Crystal record: Zr3Ti3MoN7 (Cm)

The starting structure is that of TiN (Fm-3m), with 1/7 of the Ti replaced by Mo and 3/7 of the Ti replaced by Zr in one ordered arrangement.

Structure relaxed by PBE in the program VASP. Relaxed separately: the machine-learned potential MACE-MPA-0.

Computing times, on virtual CPUs of a shared server
Method | k-points | One run
PBE (VASP) | 8×8×5 | 2.8 min on 6 CPUs
r2SCAN (VASP) | 8×8×5 | 4.1 min on 8 CPUs
MACE-MPA-0 | n/a | under 1 s on 1 CPU
One run is the wall time to compute the 14-atom cell from scratch, at fixed geometry with those k-points, plus any analysis of its bands, orbitals and charges, which differs between methods.

The density of states is a broadened average over interpolated bands, and can be 20% or more from the value at the Fermi level itself.

The crystal is monoclinic (Cm). Its primitive cell in POSCAR format:
Zr3Ti3MoN7
1.0
4.932 -2.2178 -0.0142
4.932 2.2178 -0.0142
-1.0065 0 6.933
N Ti Zr Mo
7 3 3 1
Direct
0.2172 0.2172 0.1543
0.5015 0.5015 0.9994
0.7766 0.7766 0.8517
0.0733 0.0733 0.7063
0.3596 0.3596 0.5656
0.6364 0.6364 0.4335
0.9341 0.9341 0.2871
0.5721 0.5721 0.7104
0.1389 0.1389 0.4384
0.4329 0.4329 0.2858
0.0001 0.0001 0.9934
0.8537 0.8537 0.5713
0.7161 0.7161 0.144
0.2874 0.2874 0.8588

Method | Formation energy (eV/atom) | Volume per atom (Å³) | Bulk modulus (GPa) | Density of states within 0.4 eV of E_F (states/eV per atom)
PBE | −1.483 | 10.83 | n/a | 0.45
MACE-MPA-0 | −1.512 | 10.90 | 250 | n/a

It has no band gap in PBE, and the states at the Fermi level are mainly Ti d and Mo d.

At 0 K, MACE-MPA-0 finds no imaginary vibration in a supercell of 56 atoms.